Tetragonal MnAg3Se4 from first principles

The starting structure is a calculated one from the Alexandria database (agm003559474).

PBEsol: plane-wave DFT (VASP), gave the structure

Computing times, on virtual CPUs of a shared Intel Xeon server
Method | k-points | One run
PBEsol (VASP) | 9×9×9 | 2.5 min on 8 CPUs
r2SCAN (VASP) | 9×9×9 | 6.4 min on 12 CPUs
HSE06 (VASP) | 5×5×5 | 2.6 h on 16 CPUs
One run is the wall time to compute the 8-atom cell from scratch, at fixed geometry with those k-points, plus any analysis of its bands, orbitals and charges, which differs between methods.

The formation energy's elemental references include antiferromagnetic fcc Mn. The density of states is a broadened average over interpolated bands, and can be 20% or more from the value at the Fermi level itself. The spins were started parallel.

Tetragonal, I-42m (No. 121), with a = 5.849 Å, c = 11.139 Å
Mn 2b (0, 0, 1/2)
Se 8i (0.273, 0.273, 0.1142)
Ag 2a (0, 0, 0), 4d (0, 1/2, 1/4)

Property | PBEsol
Formation energy (eV/atom) | −0.074
Spin moment per atom (μB) | 0.26
Volume per atom (Å³) | 23.82
Density of states within 0.4 eV of E_F (states/eV per atom) | 0.47

It has no band gap in PBEsol, and the states at the Fermi level are mainly Se p, Mn d and Ag d.